RbNaSe (Cmcm)

RbNaSe was modelled from RbAuSe (Cmcm) by replacing Au by Na.

We optimised the atoms and lattice with plane-wave PBE in VASP, keeping the symmetry. We then ran the hybrid HSE06@PBE (GPAW) on the result. For comparison we relaxed it with the machine-learned potential MACE-MPA-0.

Computing times, on virtual CPUs of a shared server
Method | k-points | One run
PBE (VASP) | 7×7×5 | not given
HSE06@PBE (GPAW) | 4×4×3 | 3.9 min on 2 CPUs
MACE-MPA-0 | n/a | under 1 s on 1 CPU
One run is the wall time to compute the 6-atom cell from scratch, at fixed geometry with those k-points, plus any analysis of its bands, orbitals and charges, which differs between methods.

A machine-learned potential finds that this structure, once disturbed, distorts and gains at least 170 meV per atom.

The crystal is orthorhombic (Cmcm). Its primitive cell in POSCAR format:
RbNaSe
1.0
0 -4.3209 -3.3638
0 4.3209 -3.3638
7.3131 0 0
Se Rb Na
2 2 2
Direct
0.2434 0.7566 0.75
0.7566 0.2434 0.25
0.634 0.366 0.75
0.366 0.634 0.25
0 0 0.5
0 0 0

Band gap (eV): PBE gives 1.23, HSE06@PBE gives 2.02
Formation energy (eV/atom): PBE gives −0.923, MACE-MPA-0 gives −0.927
Volume per atom (Å³): PBE gives 35.43, MACE-MPA-0 gives 35.39
Harmonic-mean electron mass (m_e): PBE gives 0.234
Highest TO phonon at Γ (cm⁻¹): MACE-MPA-0 gives 249

In PBE the gap is direct; the valence edge is mainly Se p; the conduction edge is mainly Se s, Na s and Rb s.

At 0 K, local-orbital WC in the program SIESTA finds almost no stiffness against one strain.